Relaxed structures: Hf2SnSiO8

In Hf2SnSiO8, every Sn atom was replaced by Ge or Zr. Each began in the structure of Hf2SnSiO8, and the atoms and the lattice relaxed within its symmetry.

Hf2GeSiO8 (I-4m2), relaxed in PBEsol (VASP):
{"group": "I-4m2", "cell": {"a": 6.61, "c": 6.098}, "sites": [["Ge", "2b", 0, 0, 0.5], ["Hf", "2a", 0, 0, 0], ["Hf", "2d", 0, 0.5, 0.75], ["O", "8i", 0, 0.1892, 0.6981], ["O", "8i", 0, 0.3162, 0.0692], ["Si", "2c", 0, 0.5, 0.25]]}

Hf2ZrSiO8 (I-4m2), unstable to distortion according to a learned potential, relaxed in PBEsol (VASP):
{"group": "I-4m2", "cell": {"a": 6.692, "c": 6.388}, "sites": [["Hf", "2a", 0, 0, 0], ["Hf", "2d", 0, 0.5, 0.75], ["O", "8i", 0, 0.1968, 0.7199], ["O", "8i", 0, 0.3167, 0.0774], ["Si", "2c", 0, 0.5, 0.25], ["Zr", "2b", 0, 0, 0.5]]}

Hf2GeSiO8 (I-4m2), held on the lattice of Hf2SnSiO8, relaxed in PBEsol (VASP):
{"group": "I-4m2", "cell": {"a": 6.681, "c": 6.361}, "sites": [["Ge", "2b", 0, 0, 0.5], ["Hf", "2a", 0, 0, 0], ["Hf", "2d", 0, 0.5, 0.75], ["O", "8i", 0, 0.1883, 0.6967], ["O", "8i", 0, 0.3169, 0.0711], ["Si", "2c", 0, 0.5, 0.25]]}
